Crystal record: La2C2N4BrCl (P-1)

This crystal was modelled from LaCN2Cl (P21/m) by making a 2 + 2 superlattice of Cl and Br (010) planes.

Method
We optimised the atoms and lattice with plane-wave r2SCAN in VASP, keeping the symmetry. We then ran the hybrid PBE0@PBE (GPAW) on the result. For comparison we relaxed it with PBEsol (VASP).

Computing times, on virtual CPUs of a shared Intel Xeon server
Method | k-points | One run
r2SCAN (VASP) | 4×3×3 | not given
PBEsol (VASP) | 4×3×3 | not given
r2SCAN (Quantum ESPRESSO) | 4×3×3 | 8.9 min on 16 CPUs
PBE0@PBE (GPAW) | 2×2×2 | not given
One run is the wall time to compute the 20-atom cell from scratch, at fixed geometry with those k-points, plus any analysis of its bands, orbitals and charges, which differs between methods.

The formation energy's elemental references include the Br2 molecule and diamond-cubic C.

Structure
data_La2C2N4BrCl
_symmetry_space_group_name_H-M 'P-1'
_symmetry_Int_Tables_number 2
_cell_length_a 5.37
_cell_length_b 7.711
_cell_length_c 8.108
_cell_angle_alpha 89.92
_cell_angle_beta 89.99
_cell_angle_gamma 79.92
loop_
_atom_site_label
_atom_site_fract_x
_atom_site_fract_y
_atom_site_fract_z
C1 0.6514 0.3607 0.1282
C2 0.3467 0.6388 0.378
N1 0.4303 0.3444 0.1284
N2 0.4328 0.3434 0.6219
N3 0.8757 0.3819 0.1273
N4 0.1233 0.6167 0.377
Br1 0.2595 0.9519 0.1263
Cl1 0.7449 0.0409 0.3768
La1 0.177 0.2742 0.8727
La2 0.1764 0.2655 0.3778

Properties
Band gap (eV): r2SCAN gives 3.69, PBE0@PBE gives 6.07, PBEsol gives 3.28
Formation energy (eV/atom): r2SCAN gives −1.466, PBEsol gives −1.290
Volume per atom (Å³): r2SCAN gives 16.53, PBEsol gives 15.99

In r2SCAN the gap is indirect; the valence edge is mainly N p; the conduction edge is mainly La f and La d.

Stability
At 0 K, the machine-learned potential SevenNet-0 finds no imaginary vibration in a supercell of 40 atoms.